Relaxed structures: AgAlOSe

In AgAlOSe, every Al atom was replaced by Sc, Ga or In. Each began in the structure of AgAlOSe, and the atoms and the lattice relaxed within its symmetry.

AgScOSe (Pmm2), held on the lattice of AgAlOSe, relaxed in PBE+D3(BJ) (VASP):
{"group": "Pmm2", "cell": {"a": 2.92, "b": 5.166, "c": 6.311}, "sites": [["Ag", "1c", 0.5, 0, 0.2757], ["O", "1d", 0.5, 0.5, 0.8299], ["Sc", "1b", 0, 0.5, 0.0136], ["Se", "1d", 0.5, 0.5, 0.3808]]}
